Relaxed structures: BaCuZn2

One point defect at a time was put into BaCuZn2: Cu interstitial; Zn interstitial; C interstitial. The perfect cell has 32 atoms. Its lattice was held, and the atoms relaxed.

BaCuZn2 (R-3m), relaxed in r2SCAN:
{"group": "R-3m", "cell": {"a": 4.297, "c": 17.579}, "sites": [["Ba", "3a", 0, 0, 0], ["Cu", "3b", 0, 0, 0.5], ["Zn", "6c", 0, 0, 0.1891]]}

A neutral Cu interstitial in BaCuZn2 (R-3m), 32-atom cell, relaxed in r2SCAN:
{"group": "R-3m", "cell": {"a": 8.594, "c": 35.157}, "sites": [["Ba", "6c", 0, 0, 0.2483], ["Ba", "18h", 0.01, 0.505, 0.2495], ["Cu", "3b", 0, 0, 0.5], ["Cu", "6c", 0, 0, 0.0327], ["Cu", "9d", 0, 0.5, 0.5], ["Cu", "9e", 0, 0.5, 0], ["Zn", "6c", 0, 0, 0.1546], ["Zn", "6c", 0, 0, 0.3428], ["Zn", "18h", 0.0012, 0.5006, 0.8439], ["Zn", "18h", 0.0034, 0.5017, 0.6546]]}

A neutral Cu interstitial in BaCuZn2 (R-3m), 32-atom cell, relaxed in PBEsol:
{"group": "R-3m", "cell": {"a": 8.534, "c": 34.405}, "sites": [["Ba", "6c", 0, 0, 0.252], ["Ba", "18h", 0.0122, 0.5061, 0.7495], ["Cu", "3a", 0, 0, 0], ["Cu", "6c", 0, 0, 0.4664], ["Cu", "9d", 0, 0.5, 0.5], ["Cu", "9e", 0, 0.5, 0], ["Zn", "6c", 0, 0, 0.1568], ["Zn", "6c", 0, 0, 0.3468], ["Zn", "18h", 0.0014, 0.5007, 0.3445], ["Zn", "18h", 0.0037, 0.5019, 0.1539]]}

A neutral Zn interstitial in BaCuZn2 (R-3m), 32-atom cell, relaxed in r2SCAN:
{"group": "R3m", "cell": {"a": 8.594, "c": 35.157}, "sites": [["Ba", "3a", 0, 0, 0.0002], ["Ba", "3a", 0, 0, 0.4962], ["Ba", "9b", 0.0169, 0.5085, 0.4965], ["Ba", "9b", 0.1715, 0.3431, 0.3315], ["Cu", "3a", 0, 0, 0.2797], ["Cu", "3a", 0, 0, 0.7472], ["Cu", "9b", 0.0003, 0.5002, 0.748], ["Cu", "9b", 0.1667, 0.3335, 0.5816], ["Zn", "3a", 0, 0, 0.0944], ["Zn", "3a", 0, 0, 0.213], ["Zn", "3a", 0, 0, 0.4024], ["Zn", "3a", 0, 0, 0.5906], ["Zn", "3a", 0, 0, 0.9052], ["Zn", "9b", 0.001, 0.5005, 0.9028], ["Zn", "9b", 0.0016, 0.5008, 0.0914], ["Zn", "9b", 0.1674, 0.3349, 0.9272], ["Zn", "9b", 0.1675, 0.335, 0.7371]]}

A neutral Zn interstitial in BaCuZn2 (R-3m), 32-atom cell, relaxed in PBEsol:
{"group": "R3m", "cell": {"a": 8.534, "c": 34.405}, "sites": [["Ba", "3a", 0, 0, 0.004], ["Ba", "3a", 0, 0, 0.4993], ["Ba", "9b", 0.0113, 0.5056, 0.5018], ["Ba", "9b", 0.1767, 0.3535, 0.3368], ["Cu", "3a", 0, 0, 0.2199], ["Cu", "3a", 0, 0, 0.7527], ["Cu", "9b", 0, 0.5, 0.2518], ["Cu", "9b", 0.1669, 0.3338, 0.0852], ["Zn", "3a", 0, 0, 0.099], ["Zn", "3a", 0, 0, 0.2884], ["Zn", "3a", 0, 0, 0.4037], ["Zn", "3a", 0, 0, 0.5951], ["Zn", "3a", 0, 0, 0.9089], ["Zn", "9b", 0.0015, 0.5007, 0.9055], ["Zn", "9b", 0.0019, 0.501, 0.0968], ["Zn", "9b", 0.1674, 0.3349, 0.9313], ["Zn", "9b", 0.1676, 0.3351, 0.7414]]}

A neutral C interstitial in BaCuZn2 (R-3m), 32-atom cell, relaxed in r2SCAN:
33
Lattice="-4.297 7.4426 0 4.297 7.4426 0 -4.297 -2.4809 -11.719" pbc="T T T"
Ba -2.242 1.252 -11.64
Ba -0.065 5.023 -11.64
Zn -4.349 2.441 -9.277
Zn -2.148 6.253 -9.277
Zn -6.508 6.229 -9.157
Zn -4.291 9.91 -9.214
Cu -2.296 3.797 -9.137
Cu -4.3 7.437 -8.773
Cu -2.153 11.154 -8.773
Cu 0.015 7.424 -8.651
Zn -4.358 4.987 -8.478
Zn -2.113 8.653 -8.408
Zn -2.053 1.343 -8.242
Zn -0.05 4.813 -8.242
C -1.47 3.32 -7.461
Ba -3.959 2.524 -5.959
Ba -2.025 5.873 -5.959
Ba -6.369 6.148 -5.828
Ba -3.943 9.709 -5.783
Zn 0.042 7.409 -3.372
Zn -2.053 3.657 -3.284
Zn -4.238 7.382 -3.241
Zn -2.075 11.129 -3.241
Cu -4.228 4.912 -3.014
Cu -2.095 1.189 -2.918
Cu 0.063 4.927 -2.918
Cu -2.102 8.647 -2.804
Zn -2.096 6.162 -2.605
Zn 0.053 9.884 -2.605
Zn 0.036 2.451 -2.5
Zn 2.205 6.16 -2.522
Ba -0.057 7.466 -0.083
Ba 1.967 11.259 -0.033

A neutral C interstitial in BaCuZn2 (R-3m), 32-atom cell, relaxed in PBEsol:
33
Lattice="-4.2671 7.3908 0 4.2671 7.3908 0 -4.2671 -2.4636 -11.4683" pbc="T T T"
Ba -2.197 1.236 -11.398
Ba -0.044 4.966 -11.398
Zn -4.315 2.414 -9.103
Zn -2.123 6.211 -9.103
Cu -2.277 3.769 -8.983
Zn -6.458 6.183 -8.984
Zn -4.261 9.842 -8.999
Cu -4.27 7.385 -8.601
Cu -2.139 11.078 -8.601
Cu 0.02 7.37 -8.44
Zn -4.32 4.948 -8.278
Zn -2.104 8.596 -8.2
Zn -2.054 1.329 -8.047
Zn -0.053 4.796 -8.047
C -1.449 3.291 -7.316
Ba -3.961 2.52 -5.828
Ba -2.038 5.852 -5.828
Ba -6.338 6.113 -5.706
Ba -3.94 9.656 -5.628
Zn 0.036 7.361 -3.33
Zn -2.039 3.631 -3.246
Zn -4.21 7.331 -3.196
Zn -2.061 11.053 -3.196
Cu -2.081 1.18 -2.862
Cu -4.197 4.877 -2.935
Cu 0.063 4.894 -2.862
Cu -2.089 8.588 -2.741
Zn -2.08 6.116 -2.525
Zn 0.056 9.816 -2.525
Zn 0.035 2.434 -2.407
Zn 2.189 6.117 -2.44
Ba -0.05 7.41 -0.086
Ba 1.977 11.167 -0.027
